Computed properties of Ca2RuBiO6 (Fm-3m)

Ca2RuBiO6 was modelled from Ba2RuBiO6 (Fm-3m) by replacing Ba by Ca.

How was it computed?
Structure relaxed by HSE06 in the program VASP. Also run on that structure: MVS (VASP). Relaxed separately: r2SCAN (VASP) and the machine-learned potential MACE-MPA-0.

Computing times, on virtual CPUs of a shared Intel Xeon server
Method | k-points | One run
HSE06 (VASP) | 3×3×3 | not given
r2SCAN (VASP) | 7×7×7 | not given
MVS (VASP) | 7×7×7 | not given
MACE-MPA-0 | n/a | under 1 s on 1 CPU
PBEsol+DMFT (w2dynamics) | 10×10×10 | 19 min on 8 CPUs
One run is the wall time to compute the 10-atom cell from scratch, at fixed geometry with those k-points, plus any analysis of its bands, orbitals and charges, which differs between methods. Semilocal runs correct the energies, forces and stresses of HSE06 (VASP) for a coarse k-mesh, and a single run's time leaves them out. DMFT's k-points and times are for primitive cells, which can have fewer atoms, and one run covers its bands and all the iterations of its loop.

A machine-learned potential finds that this structure, once disturbed, distorts and gains at least 245 meV per atom. Spin-orbit coupling is left out of the properties listed below, though the crystal holds Bi. MVS is the meta-GGA “made very simple”, a forerunner of SCAN. The HSE06 k-mesh is coarse, which can put its gap about 0.05 eV off. The spins were started parallel, and another order may lie lower.

Where are the atoms?
The crystal is cubic (Fm-3m). Its primitive cell in fractional coordinates:
a, b, c = 5.863, 5.863, 5.863 Å; α, β, γ = 60°, 60°, 60°
O 0.7317 0.2683 0.2683
O 0.2683 0.7317 0.7317
O 0.2683 0.7317 0.2683
O 0.7317 0.2683 0.7317
O 0.2683 0.2683 0.7317
O 0.7317 0.7317 0.2683
Ru 0.5 0.5 0.5
Ca 0.25 0.25 0.25
Ca 0.75 0.75 0.75
Bi 0 0 0

Bi has 6 O at 2.22 Å; Ru has 6 O at 1.92 Å.

What is known of its stability?
At 0 K, MACE-MPA-0 finds it unstable, with imaginary vibration at the zone centre (down to 248i cm⁻¹).

What does the calculation predict?
Band gap (eV): HSE06 gives 0.85, r2SCAN gives 0.16, MVS gives 0.00
Formation energy (eV/atom): HSE06 gives −1.658, r2SCAN gives −1.829, MACE-MPA-0 gives −1.754
Spin moment per atom (μB): HSE06 gives 0.30, r2SCAN gives 0.30, MVS gives 0.30
Volume per atom (Å³): HSE06 gives 14.25, r2SCAN gives 14.36, MACE-MPA-0 gives 14.72

Dynamical mean-field theory (PBEsol+DMFT in w2dynamics; U = 4.8 eV and J = 0.62 eV on Ru d; a static U of 8 eV on O p) describes the paramagnet at 600 K. Such results depend on U and J, and a gap is typically 0.6 eV off. The paramagnet is an insulator, whose states are 13% Ru d just below the gap and 77% just above. It has a gap of about 0.3 eV and unscreened d moments of up to 2.5 μB.